Relaxed structures: Nb2MoRu

In Nb2MoRu, every Nb atom was replaced by Ti or W. Each began in the structure of Nb2MoRu, and the atoms and the lattice relaxed within its symmetry.

Nb2MoRu (Fm-3m), relaxed in vdW-DF3-opt1 (Quantum ESPRESSO):
{"group": "Fm-3m", "cell": {"a": 6.347}, "sites": [["Mo", "4a", 0, 0, 0], ["Nb", "8c", 0.25, 0.25, 0.25], ["Ru", "4b", 0, 0, 0.5]]}

Nb2MoRu (Fm-3m), relaxed in r2SCAN+rVV10+SOC (our DFT code):
{"group": "Fm-3m", "cell": {"a": 6.358}, "sites": [["Mo", "4a", 0, 0, 0], ["Nb", "8c", 0.25, 0.25, 0.25], ["Ru", "4b", 0, 0, 0.5]]}

Nb2MoRu (Fm-3m), relaxed in vdW-DF-C09 (SIESTA):
{"group": "Fm-3m", "cell": {"a": 6.342}, "sites": [["Mo", "4a", 0, 0, 0], ["Nb", "8c", 0.25, 0.25, 0.25], ["Ru", "4b", 0, 0, 0.5]]}

Ti2MoRu (Fm-3m), relaxed in vdW-DF3-opt1 (Quantum ESPRESSO):
{"group": "Fm-3m", "cell": {"a": 6.179}, "sites": [["Mo", "4a", 0, 0, 0], ["Ru", "4b", 0, 0, 0.5], ["Ti", "8c", 0.25, 0.25, 0.25]]}

Ti2MoRu (Fm-3m), relaxed in r2SCAN+rVV10+SOC (our DFT code):
{"group": "Fm-3m", "cell": {"a": 6.195}, "sites": [["Mo", "4a", 0, 0, 0], ["Ru", "4b", 0, 0, 0.5], ["Ti", "8c", 0.25, 0.25, 0.25]]}

Ti2MoRu (Fm-3m), relaxed in vdW-DF-C09 (SIESTA):
{"group": "Fm-3m", "cell": {"a": 6.178}, "sites": [["Mo", "4a", 0, 0, 0], ["Ru", "4b", 0, 0, 0.5], ["Ti", "8c", 0.25, 0.25, 0.25]]}

W2MoRu (Fm-3m), unstable to distortion according to a learned potential, relaxed in r2SCAN (our DFT code):
{"group": "Fm-3m", "cell": {"a": 6.254}, "sites": [["Mo", "4a", 0, 0, 0], ["Ru", "4b", 0, 0, 0.5], ["W", "8c", 0.25, 0.25, 0.25]]}

W2MoRu (Fm-3m), unstable to distortion according to a learned potential, relaxed in PBEsol (our DFT code):
{"group": "Fm-3m", "cell": {"a": 6.223}, "sites": [["Mo", "4a", 0, 0, 0], ["Ru", "4b", 0, 0, 0.5], ["W", "8c", 0.25, 0.25, 0.25]]}

W2MoRu (Fm-3m), unstable to distortion according to a learned potential, relaxed in vdW-DF3-opt1 (Quantum ESPRESSO):
{"group": "Fm-3m", "cell": {"a": 6.246}, "sites": [["Mo", "4a", 0, 0, 0], ["Ru", "4b", 0, 0, 0.5], ["W", "8c", 0.25, 0.25, 0.25]]}

W2MoRu (Fm-3m), unstable to distortion according to a learned potential, relaxed in mBEEF (VASP):
{"group": "Fm-3m", "cell": {"a": 6.204}, "sites": [["Mo", "4a", 0, 0, 0], ["Ru", "4b", 0, 0, 0.5], ["W", "8c", 0.25, 0.25, 0.25]]}

W2MoRu (Fm-3m), unstable to distortion according to a learned potential, relaxed in r2SCAN+rVV10+SOC (our DFT code):
{"group": "Fm-3m", "cell": {"a": 6.239}, "sites": [["Mo", "4a", 0, 0, 0], ["Ru", "4b", 0, 0, 0.5], ["W", "8c", 0.25, 0.25, 0.25]]}

W2MoRu (Fm-3m), unstable to distortion according to a learned potential, relaxed in HSE06 (our DFT code):
{"group": "Fm-3m", "cell": {"a": 6.231}, "sites": [["Mo", "4a", 0, 0, 0], ["Ru", "4b", 0, 0, 0.5], ["W", "8c", 0.25, 0.25, 0.25]]}

W2MoRu (Fm-3m), unstable to distortion according to a learned potential, relaxed in vdW-DF-C09 (SIESTA):
{"group": "Fm-3m", "cell": {"a": 6.245}, "sites": [["Mo", "4a", 0, 0, 0], ["Ru", "4b", 0, 0, 0.5], ["W", "8c", 0.25, 0.25, 0.25]]}

W2MoRu (Fm-3m), held on the lattice of Nb2MoRu, relaxed in r2SCAN (our DFT code):
{"group": "Fm-3m", "cell": {"a": 6.373}, "sites": [["Mo", "4a", 0, 0, 0], ["Ru", "4b", 0, 0, 0.5], ["W", "8c", 0.25, 0.25, 0.25]]}

W2MoRu (Fm-3m), held on the lattice of Nb2MoRu, relaxed in PBEsol (our DFT code):
{"group": "Fm-3m", "cell": {"a": 6.327}, "sites": [["Mo", "4a", 0, 0, 0], ["Ru", "4b", 0, 0, 0.5], ["W", "8c", 0.25, 0.25, 0.25]]}

W2MoRu (Fm-3m), held on the lattice of Nb2MoRu, relaxed in vdW-DF3-opt1 (Quantum ESPRESSO):
{"group": "Fm-3m", "cell": {"a": 6.347}, "sites": [["Mo", "4a", 0, 0, 0], ["Ru", "4b", 0, 0, 0.5], ["W", "8c", 0.25, 0.25, 0.25]]}

W2MoRu (Fm-3m), held on the lattice of Nb2MoRu, relaxed in mBEEF (VASP):
{"group": "Fm-3m", "cell": {"a": 6.331}, "sites": [["Mo", "4a", 0, 0, 0], ["Ru", "4b", 0, 0, 0.5], ["W", "8c", 0.25, 0.25, 0.25]]}

W2MoRu (Fm-3m), held on the lattice of Nb2MoRu, relaxed in r2SCAN+rVV10+SOC (our DFT code):
{"group": "Fm-3m", "cell": {"a": 6.358}, "sites": [["Mo", "4a", 0, 0, 0], ["Ru", "4b", 0, 0, 0.5], ["W", "8c", 0.25, 0.25, 0.25]]}

W2MoRu (Fm-3m), held on the lattice of Nb2MoRu, relaxed in HSE06 (our DFT code):
{"group": "Fm-3m", "cell": {"a": 6.345}, "sites": [["Mo", "4a", 0, 0, 0], ["Ru", "4b", 0, 0, 0.5], ["W", "8c", 0.25, 0.25, 0.25]]}

W2MoRu (Fm-3m), held on the lattice of Nb2MoRu, relaxed in vdW-DF-C09 (SIESTA):
{"group": "Fm-3m", "cell": {"a": 6.342}, "sites": [["Mo", "4a", 0, 0, 0], ["Ru", "4b", 0, 0, 0.5], ["W", "8c", 0.25, 0.25, 0.25]]}
